Relaxed structures: PbCdTe2

In PbCdTe2, every Cd atom was replaced by Zn or Hg. Each began in the structure of PbCdTe2, and the atoms and the lattice relaxed within its symmetry.

PbZnTe2 (R-3m), unstable to distortion according to a learned potential, relaxed in PBEsol (VASP):
{"group": "R-3m", "cell": {"a": 4.236, "c": 21.329}, "sites": [["Pb", "3b", 0, 0, 0.5], ["Te", "6c", 0, 0, 0.2628], ["Zn", "3a", 0, 0, 0]]}

PbHgTe2 (R-3m), unstable to distortion according to a learned potential, relaxed in PBEsol (VASP):
{"group": "R-3m", "cell": {"a": 4.416, "c": 21.359}, "sites": [["Hg", "3a", 0, 0, 0], ["Pb", "3b", 0, 0, 0.5], ["Te", "6c", 0, 0, 0.2555]]}

PbZnTe2 (R-3m), held on the lattice of PbCdTe2, relaxed in PBEsol (VASP):
{"group": "R-3m", "cell": {"a": 4.406, "c": 21.482}, "sites": [["Pb", "3b", 0, 0, 0.5], ["Te", "6c", 0, 0, 0.2625], ["Zn", "3a", 0, 0, 0]]}
